Orthorhombic Pd2Si from first principles

The starting structure is that of PtGe2 (Pnnm), with Ge replaced by Pd and Pt replaced by Si.

The geometry is from r2SCAN (VASP, 450 eV cutoff) under symmetry constraints. Values from PBEsol (VASP) and the machine-learned potential PET-MAD-S 1.6 follow a separate relaxation.

Computing times, on virtual CPUs of a shared Intel Xeon server
Method | k-points | One run
r2SCAN (VASP) | 9×5×13 | 4 min on 1 CPU
PBEsol (VASP) | 9×5×13 | 96 s on 1 CPU
r2SCAN+rVV10 (VASP) | 9×5×13 | 4.9 min on 1 CPU
PET-MAD-S 1.6 | n/a | under 1 s on 1 CPU
One run is the wall time to compute the 6-atom cell from scratch, at fixed geometry with those k-points, plus any analysis of its bands, orbitals and charges, which differs between methods.

A machine-learned potential finds that this structure, once disturbed, distorts and gains at least 168 meV per atom. The density of states is a broadened average over interpolated bands, and can be 20% or more from the value at the Fermi level itself.

The crystal is orthorhombic (Pnnm). Its primitive cell in POSCAR format:
Pd2Si
1.0
4.368 0 0
0 7.2287 0
0 0 2.8481
Si Pd
2 4
Direct
0 0 0
0.5 0.5 0.5
0.8532 0.3303 0
0.1468 0.6697 0
0.3532 0.1697 0.5
0.6468 0.8303 0.5

Property | r2SCAN | PBEsol | PET-MAD-S 1.6
Formation energy (eV/atom) | −0.411 | −0.482 | −0.456
Volume per atom (Å³) | 14.99 | 14.48 | 14.84
Bulk modulus (GPa) | n/a | n/a | 131
Density of states within 0.4 eV of E_F (states/eV per atom) | 0.41 | 0.43 | n/a

It has no band gap in r2SCAN.

At 0 K, PET-MAD-S 1.6 finds a vibration that is very soft or unstable.